Relaxed structures: Nb3N2

Films of Nb3N2 were cut with (0001) or (10-11) faces. Each has the bulk's composition, and bare surfaces. The in-plane lattice was held at the bulk's, and all atoms relaxed.

Nb3N2 (R-3c), relaxed in PBEsol:
{"group": "R-3c", "cell": {"a": 5.231, "c": 15.424}, "sites": [["N", "12c", 0, 0, 0.1606], ["Nb", "18e", 0, 0.3258, 0.75]]}

The (0001) surface of Nb3N2 (R-3c), 10.3 Å film, relaxed in r2SCAN:
20
Lattice="5.2615 0 0 -2.6307 4.5566 0 0 0 23.0925" pbc="T T F"
N 0 3.038 6.745
Nb -0.869 1.552 7.73
Nb 1.721 3.028 7.73
Nb -0.852 4.533 7.73
N 0 0 8.918
N 2.631 1.519 9.035
Nb 0.859 1.491 10.241
Nb -1.769 3.067 10.241
Nb 0.91 4.555 10.241
N 0 3.038 11.446
N 0 0 11.647
Nb -0.859 1.546 12.852
Nb 1.721 3.04 12.852
Nb -0.862 4.527 12.852
N 2.631 1.519 14.058
N 0 3.038 14.175
Nb 3.541 0.01 15.363
Nb 0.869 1.485 15.363
Nb 3.483 3.061 15.363
N 0 0 16.348

The (0001) surface of Nb3N2 (R-3c), 10.3 Å film, relaxed in PBEsol:
20
Lattice="5.2307 0 0 -2.6154 4.5299 0 0 0 23.0925" pbc="T T F"
N 0 3.02 6.77
Nb -0.864 1.544 7.768
Nb 1.711 3.01 7.768
Nb -0.847 4.506 7.768
N 0 0 8.935
N 2.615 1.51 9.049
Nb 0.852 1.48 10.253
Nb -1.759 3.052 10.253
Nb 0.908 4.527 10.253
N 0 3.02 11.447
N 0 0 11.646
Nb -0.852 1.54 12.84
Nb 1.707 3.022 12.84
Nb -0.856 4.497 12.84
N 2.615 1.51 14.044
N 0 3.02 14.158
Nb 3.52 0.01 15.324
Nb 0.864 1.476 15.324
Nb 3.462 3.043 15.324
N 0 0 16.322

The (10-11) surface of Nb3N2 (R-3c), 8.7 Å film, relaxed in r2SCAN:
20
Lattice="5.2615 0 0 -2.6307 5.4021 0 0 0 21.0338" pbc="T T F"
Nb 0.962 3.966 6.776
N 2.709 3.046 6.891
Nb 4.182 1.673 7.375
N 2.596 0.255 7.527
Nb -1.754 4.594 8.026
Nb 1.759 2.056 8.62
N -0.003 0.929 9.025
Nb 0.921 4.989 9.412
N 2.634 3.679 9.827
Nb -0.859 2.535 10.15
Nb 0.859 0.039 10.884
N -0.003 4.298 11.206
Nb 1.71 2.988 11.622
N 0.003 1.645 12.009
Nb 3.502 0.518 12.413
Nb -0.877 3.383 13.008
N 2.666 2.319 13.507
Nb 1.079 0.902 13.659
N -0.079 4.93 14.143
Nb 1.669 4.01 14.258

The (10-11) surface of Nb3N2 (R-3c), 8.7 Å film, relaxed in PBEsol:
20
Lattice="5.2307 0 0 -2.6154 5.3584 0 0 0 21.0338" pbc="T T F"
Nb 0.949 3.929 6.787
N 2.69 3.011 6.903
Nb 4.168 1.648 7.393
N 2.584 0.252 7.538
Nb -1.742 4.549 8.046
Nb 1.755 2.03 8.631
N -0.002 0.918 9.042
Nb 0.92 4.945 9.417
N 2.617 3.648 9.83
Nb -0.853 2.517 10.158
Nb 0.853 0.037 10.876
N -0.001 4.263 11.203
Nb 1.695 2.967 11.617
N 0.002 1.635 11.992
Nb 3.476 0.523 12.403
Nb -0.873 3.362 12.988
N 2.647 2.301 13.495
Nb 1.063 0.906 13.641
N -0.075 4.901 14.131
Nb 1.666 3.983 14.246
